Relaxed structures: Pb2SnHgTe4

Biaxial strain was applied to Pb2SnHgTe4 in the (110) plane. Positive strain is tensile. The atoms and the rest of the lattice relaxed, so that the only stress is the imposed one.

Pb2SnHgTe4 (P4/mmm), +1.5% biaxial strain in the (110) plane, relaxed in PBEsol:
{"group": "Cmmm", "cell": {"a": 6.254, "b": 6.373, "c": 12.896}, "sites": [["Hg", "2d", 0, 0, 0.5], ["Pb", "4l", 0, 0.5, 0.2529], ["Sn", "2a", 0, 0, 0], ["Te", "2b", 0, 0.5, 0], ["Te", "2c", 0, 0.5, 0.5], ["Te", "4k", 0, 0, 0.2452]]}

Pb2SnHgTe4 (P4/mmm), +3% biaxial strain in the (110) plane, relaxed in PBEsol:
{"group": "Cmmm", "cell": {"a": 6.225, "b": 6.467, "c": 13.087}, "sites": [["Hg", "2d", 0, 0, 0.5], ["Pb", "4l", 0, 0.5, 0.2532], ["Sn", "2a", 0, 0, 0], ["Te", "2b", 0, 0.5, 0], ["Te", "2c", 0, 0.5, 0.5], ["Te", "4k", 0, 0, 0.2421]]}

Pb2SnHgTe4 (P4/mmm), +4.5% biaxial strain in the (110) plane, relaxed in PBEsol:
{"group": "Cmmm", "cell": {"a": 6.188, "b": 6.561, "c": 13.277}, "sites": [["Hg", "2d", 0, 0, 0.5], ["Pb", "4l", 0, 0.5, 0.2538], ["Sn", "2a", 0, 0, 0], ["Te", "2b", 0, 0.5, 0], ["Te", "2c", 0, 0.5, 0.5], ["Te", "4k", 0, 0, 0.2377]]}

Pb2SnHgTe4 (P4/mmm), +4.5% biaxial strain in the (110) plane, other dimensions held, relaxed in PBEsol:
{"group": "Cmmm", "cell": {"a": 6.279, "b": 6.561, "c": 13.277}, "sites": [["Hg", "2d", 0, 0, 0.5], ["Pb", "4l", 0, 0.5, 0.2528], ["Sn", "2a", 0, 0, 0], ["Te", "2b", 0, 0.5, 0], ["Te", "2c", 0, 0.5, 0.5], ["Te", "4k", 0, 0, 0.2392]]}
